Relaxed structures: Ge3Si3N8

One point defect at a time was put into Ge3Si3N8: N vacancy (next to 3 Ge); Si vacancy; Si-on-Ge antisite. The perfect cell has 28 atoms. Its lattice was held, and the atoms relaxed.

A neutral N vacancy (next to 3 Ge) in Ge3Si3N8 (P-6), 28-atom cell, spin-polarized, relaxed in PBE (GPAW):
{"group": "P-6", "cell": {"a": 7.915, "c": 6.052}, "sites": [["Ge", "3j", 0.4143, 0.2348, 0], ["Ge", "3k", 0.3961, 0.2256, 0.5], ["N", "1f", "2/3", "1/3", 0.5], ["N", "2h", "1/3", "2/3", 0.2501], ["N", "3j", 0.0424, 0.3438, 0], ["N", "3k", 0.0439, 0.3444, 0.5], ["N", "6l", 0.317, 0.2977, 0.2488], ["Si", "6l", 0.1776, 0.4135, 0.249]]}

A neutral Si vacancy in Ge3Si3N8 (P-6), 28-atom cell, spin-polarized, relaxed in PBE (GPAW):
27
Lattice="0 0 -6.0525 3.9576 -6.8547 0 -3.9576 -6.8547 0" pbc="T T T"
Ge -1.505 -7.982 -4.568
Ge -0.208 -11.041 -4.522
N -0.061 -9.172 -4.541
Ge 1.66 -8.486 -4.537
N 1.363 -6.627 -4.529
N 0.988 -2.313 -4.533
N -2.398 -4.612 -4.415
N -1.167 -11.563 -3.026
N 2.622 -8.911 -3.026
N -1.521 -6.972 -3.026
Si 1.368 -5.688 -3.026
Si -1.606 -5.232 -3.026
N 0.026 -4.574 -3.026
Si 0.229 -2.831 -3.026
N -2.398 -4.612 -1.637
Ge -0.208 -11.041 -1.53
N -0.061 -9.172 -1.511
Ge 1.66 -8.486 -1.516
Ge -1.505 -7.982 -1.485
N 1.363 -6.627 -1.523
N 0.988 -2.313 -1.519
N -1.033 -11.695 0
N 2.62 -8.868 0
N -1.439 -6.905 0
Si 1.414 -5.74 0
N 0.227 -4.495 0
Si 0.211 -2.771 0
